Computed properties of CaAuF5 (P-1)

The starting structure is a calculated one, made by putting other elements into a structure from the Materials Project or the Crystallography Open Database and relaxing it with the learned potential PET-OMat. Relaxed with PBEsol (VASP) in place of PBEsol (our DFT code), this cell has proportions that differ by 2%, so its geometry is uncertain.

Our DFT code relaxed the cell in PBEsol, with our DFT code's soft PAW datasets, plane waves to 420 eV, Gaussian smearing of 0.02 eV. A copy was also relaxed with the hybrid HSE06 (our DFT code) and the hybrid PBE0+SOC (our DFT code).

Computing times, on virtual CPUs of a shared AMD EPYC server
Method | k-points | One run
PBEsol (our DFT code) | 6×5×4 | 28 s on 1 CPU
r2SCAN (our DFT code) | 6×5×4 | 20 s on 1 CPU
MVS (VASP) | 6×5×4 | not given
HSE06 (our DFT code) | 4×3×3 | 52 s on 1 CPU
HSE06 (VASP) | 4×3×3 | not given
PBE0+SOC (our DFT code) | 4×3×3 | 2.6 min on 2 CPUs
One run is the wall time to compute the 7-atom cell from scratch, at fixed geometry with those k-points, plus any analysis of its bands, orbitals and charges, which differs between methods. Semilocal runs correct the energies, forces and stresses of HSE06 (our DFT code), HSE06 (VASP) and PBE0+SOC (our DFT code) for a coarse k-mesh, and a single run's time leaves them out.

The PBE0+SOC k-mesh misses a band edge, which was reached by a step of 0.14 eV along the PBEsol bands. PBE0 is a global hybrid on PBE. PBE0 typically makes a semiconductor's gap 0.5 eV too wide. The HSE06 k-mesh is coarse, which can put its gap about 0.05 eV off.

Band gap (eV): PBEsol gives 2.53, HSE06 gives 4.80, PBE0+SOC gives 5.49
Formation energy (eV/atom): PBEsol gives −2.272, HSE06 gives −2.367
Volume per atom (Å³): PBEsol gives 17.49, HSE06 gives 18.60, PBE0+SOC gives 18.64
Mean static permittivity: PBEsol gives 6.1

In PBEsol the gap is nearly direct; the valence edge is mainly F p and Au d; the conduction edge is mainly Au d and F p. Local-orbital WC in the program SIESTA has no result, as its relaxation didn't settle in 14 steps. Local-orbital optB88-vdW in the program CP2K has no result, as its relaxation didn't settle in 14 steps.

At 0 K, PBEsol finds no imaginary vibration at the zone centre.

{"space_group": "P-1 (No. 2)", "abc_angstrom": [4.279, 5.23, 5.907], "angles": [93.24, 101.13, 107.96], "sites": [["F", "1d", 0.5, 0, 0], ["F", "2i", 0.0942, 0.3692, 0.7946], ["F", "2i", 0.1986, 0.2631, 0.362], ["Ca", "1a", 0, 0, 0], ["Au", "1g", 0, 0.5, 0.5]]}